Relaxed structures: TiRu2Al

In TiRu2Al, every Ti atom was replaced by Nb, Mo or Ta. Each began in the structure of TiRu2Al, and the atoms and the lattice relaxed within its symmetry.

TiRu2Al (P4/mmm), relaxed in PBEsol (our DFT code):
{"group": "P4/mmm", "cell": {"a": 4.237, "c": 3.037}, "sites": [["Al", "1c", 0.5, 0.5, 0], ["Ru", "2e", 0, 0.5, 0.5], ["Ti", "1a", 0, 0, 0]]}

TiRu2Al (P4/mmm), relaxed in PBE (Quantum ESPRESSO):
{"group": "P4/mmm", "cell": {"a": 4.279, "c": 3.072}, "sites": [["Al", "1c", 0.5, 0.5, 0], ["Ru", "2e", 0, 0.5, 0.5], ["Ti", "1a", 0, 0, 0]]}

NbRu2Al (P4/mmm), relaxed in PBEsol (our DFT code):
{"group": "P4/mmm", "cell": {"a": 4.286, "c": 3.122}, "sites": [["Al", "1c", 0.5, 0.5, 0], ["Nb", "1a", 0, 0, 0], ["Ru", "2e", 0, 0.5, 0.5]]}

NbRu2Al (P4/mmm), relaxed in PBE (Quantum ESPRESSO):
{"group": "P4/mmm", "cell": {"a": 4.326, "c": 3.152}, "sites": [["Al", "1c", 0.5, 0.5, 0], ["Nb", "1a", 0, 0, 0], ["Ru", "2e", 0, 0.5, 0.5]]}

MoRu2Al (P4/mmm), relaxed in PBEsol (our DFT code):
{"group": "P4/mmm", "cell": {"a": 4.287, "c": 3.021}, "sites": [["Al", "1c", 0.5, 0.5, 0], ["Mo", "1a", 0, 0, 0], ["Ru", "2e", 0, 0.5, 0.5]]}

MoRu2Al (P4/mmm), relaxed in PBE (Quantum ESPRESSO):
{"group": "P4/mmm", "cell": {"a": 4.325, "c": 3.053}, "sites": [["Al", "1c", 0.5, 0.5, 0], ["Mo", "1a", 0, 0, 0], ["Ru", "2e", 0, 0.5, 0.5]]}

TaRu2Al (P4/mmm), relaxed in PBEsol (our DFT code):
{"group": "P4/mmm", "cell": {"a": 4.292, "c": 3.113}, "sites": [["Al", "1c", 0.5, 0.5, 0], ["Ru", "2e", 0, 0.5, 0.5], ["Ta", "1a", 0, 0, 0]]}

TaRu2Al (P4/mmm), relaxed in PBE (Quantum ESPRESSO):
{"group": "P4/mmm", "cell": {"a": 4.333, "c": 3.143}, "sites": [["Al", "1c", 0.5, 0.5, 0], ["Ru", "2e", 0, 0.5, 0.5], ["Ta", "1a", 0, 0, 0]]}

TaRu2Al (P4/mmm), relaxed in r2SCAN (our DFT code):
{"group": "P4/mmm", "cell": {"a": 4.312, "c": 3.123}, "sites": [["Al", "1c", 0.5, 0.5, 0], ["Ru", "2e", 0, 0.5, 0.5], ["Ta", "1a", 0, 0, 0]]}

MoRu2Al (P4/mmm), held on the lattice of TiRu2Al, relaxed in PBEsol (our DFT code):
{"group": "P4/mmm", "cell": {"a": 4.237, "c": 3.037}, "sites": [["Al", "1c", 0.5, 0.5, 0], ["Mo", "1a", 0, 0, 0], ["Ru", "2e", 0, 0.5, 0.5]]}

MoRu2Al (P4/mmm), held on the lattice of TiRu2Al, relaxed in PBE (Quantum ESPRESSO):
{"group": "P4/mmm", "cell": {"a": 4.279, "c": 3.072}, "sites": [["Al", "1c", 0.5, 0.5, 0], ["Mo", "1a", 0, 0, 0], ["Ru", "2e", 0, 0.5, 0.5]]}
